Relaxed structures: Sc2PdCu2

Films of Sc2PdCu2 were cut with (100), (110) or (101) faces. Each has the bulk's composition, and bare surfaces. Indices refer to the conventional cell of the ordered crystal (I4/mmm). The in-plane lattice was held at the bulk's, and all atoms relaxed.

Sc2PdCu2 (I4/mmm), relaxed in PBEsol:
{"group": "I4/mmm", "cell": {"a": 3.278, "c": 14.615}, "sites": [["Cu", "4e", 0, 0, 0.2092], ["Pd", "2a", 0, 0, 0], ["Sc", "4e", 0, 0, 0.3907]]}

The (100) surface of Sc2PdCu2 (I4/mmm), 9.9 Å film, relaxed in r2SCAN:
30
Lattice="14.7646 0 0 0 3.2994 0 0 0 21.2155" pbc="T T F"
Sc 1.708 1.65 6.474
Sc 13.056 1.65 6.474
Cu 4.399 1.65 6.679
Pd 7.382 1.65 6.686
Cu 10.365 1.65 6.679
Pd 0 0 7.767
Cu 3.137 0 8.063
Cu 11.628 0 8.063
Sc 5.83 0 8.195
Sc 8.934 0 8.195
Sc 1.609 1.65 9.704
Sc 13.156 1.65 9.704
Cu 4.3 1.65 9.823
Cu 10.465 1.65 9.823
Pd 7.382 1.65 9.922
Pd 0 0 11.294
Cu 3.082 0 11.392
Cu 11.682 0 11.392
Sc 5.773 0 11.512
Sc 8.991 0 11.512
Sc 1.552 1.65 13.021
Sc 13.213 1.65 13.021
Cu 4.246 1.65 13.152
Cu 10.519 1.65 13.152
Pd 7.382 1.65 13.448
Pd 0 0 14.53
Cu 2.983 0 14.537
Cu 11.781 0 14.537
Sc 5.674 0 14.742
Sc 9.091 0 14.742

The (100) surface of Sc2PdCu2 (I4/mmm), 9.9 Å film, relaxed in PBEsol:
30
Lattice="14.615 0 0 0 3.2784 0 0 0 21.2155" pbc="T T F"
Sc 1.693 1.639 6.498
Sc 12.922 1.639 6.498
Cu 4.37 1.639 6.693
Pd 7.308 1.639 6.717
Cu 10.245 1.639 6.693
Pd 0 0 7.813
Cu 3.097 0 8.087
Cu 11.518 0 8.087
Sc 5.77 0 8.21
Sc 8.845 0 8.21
Sc 1.592 1.639 9.708
Sc 13.023 1.639 9.708
Cu 4.263 1.639 9.829
Cu 10.352 1.639 9.829
Pd 7.308 1.639 9.926
Pd 0 0 11.29
Cu 3.045 0 11.387
Cu 11.57 0 11.387
Sc 5.716 0 11.507
Sc 8.899 0 11.507
Sc 1.538 1.639 13.005
Sc 13.077 1.639 13.005
Cu 4.211 1.639 13.128
Cu 10.404 1.639 13.128
Pd 7.308 1.639 13.402
Pd 0 0 14.498
Cu 2.937 0 14.523
Cu 11.678 0 14.523
Sc 5.615 0 14.718
Sc 9 0 14.718

The (110) surface of Sc2PdCu2 (I4/mmm), 11.6 Å film, relaxed in r2SCAN:
25
Lattice="7.7421 0.0233 0 -1.4195 4.4449 0 0 0 22.2948" pbc="T T F"
Sc 1.56 0.498 6.393
Sc 4.763 3.97 6.393
Cu 4.087 1.305 6.637
Cu 2.235 3.163 6.637
Pd -0.71 2.222 6.653
Pd 0 0 8.723
Cu 2.899 0.926 8.816
Sc 5.501 1.757 8.818
Sc 0.822 2.712 8.818
Cu 3.423 3.542 8.816
Sc 1.517 0.484 11.147
Cu 4.068 1.299 11.147
Pd -0.71 2.222 11.147
Cu 2.255 3.169 11.147
Sc 4.806 3.984 11.147
Cu 2.899 0.926 13.479
Sc 5.501 1.757 13.477
Sc 0.822 2.712 13.477
Cu 3.423 3.542 13.479
Pd 0 0 13.572
Pd -0.71 2.222 15.641
Cu 4.087 1.305 15.658
Cu 2.235 3.163 15.658
Sc 1.56 0.498 15.902
Sc 4.763 3.97 15.902

The (110) surface of Sc2PdCu2 (I4/mmm), 11.6 Å film, relaxed in PBEsol:
25
Lattice="7.6664 0.0147 0 -1.4104 4.4166 0 0 0 22.2948" pbc="T T F"
Sc 1.538 0.491 6.425
Sc 4.718 3.94 6.425
Cu 4.055 1.295 6.661
Pd -0.705 2.208 6.686
Cu 2.201 3.136 6.661
Pd 0 0 8.735
Cu 2.864 0.915 8.832
Sc 5.444 1.739 8.837
Sc 0.812 2.693 8.837
Cu 3.392 3.517 8.832
Sc 1.5 0.479 11.147
Cu 4.03 1.287 11.147
Pd -0.705 2.208 11.147
Cu 2.226 3.144 11.147
Sc 4.756 3.952 11.147
Cu 2.864 0.915 13.463
Sc 5.444 1.739 13.458
Sc 0.812 2.693 13.458
Cu 3.392 3.517 13.463
Pd 0 0 13.56
Cu 4.055 1.295 15.634
Pd -0.705 2.208 15.608
Cu 2.201 3.136 15.634
Sc 1.538 0.491 15.869
Sc 4.718 3.94 15.869

The (101) surface of Sc2PdCu2 (I4/mmm), 9.6 Å film, relaxed in r2SCAN:
15
Lattice="7.7421 0.0161 0 -0.7097 3.2222 0 0 0 21.9144" pbc="T T F"
Sc 6.445 1.42 6.613
Cu 3.833 0.844 7.171
Pd 0.63 0.139 7.924
Cu 4.871 2.762 8.337
Sc 2.246 2.184 8.882
Sc 6.93 1.527 9.804
Cu 4.376 0.964 10.188
Pd 1.434 0.316 10.957
Cu 5.524 2.906 11.727
Sc 2.969 2.343 12.11
Sc -0.089 1.67 13.032
Cu 5.029 1.108 13.578
Pd 2.238 0.493 13.991
Cu 6.066 3.025 14.743
Sc 3.454 2.45 15.302

The (101) surface of Sc2PdCu2 (I4/mmm), 9.6 Å film, relaxed in PBEsol:
15
Lattice="7.6664 0.0101 0 -0.7052 3.2016 0 0 0 21.9144" pbc="T T F"
Sc 6.369 1.403 6.636
Cu 3.773 0.831 7.197
Pd 0.624 0.137 7.938
Cu 4.824 2.741 8.365
Sc 2.221 2.168 8.903
Sc 6.864 1.512 9.805
Cu 4.328 0.953 10.204
Pd 1.419 0.313 10.957
Cu 5.472 2.884 11.711
Sc 2.936 2.325 12.109
Sc -0.088 1.659 13.012
Cu 4.976 1.096 13.549
Pd 2.215 0.488 13.976
Cu 6.027 3.006 14.718
Sc 3.431 2.434 15.278
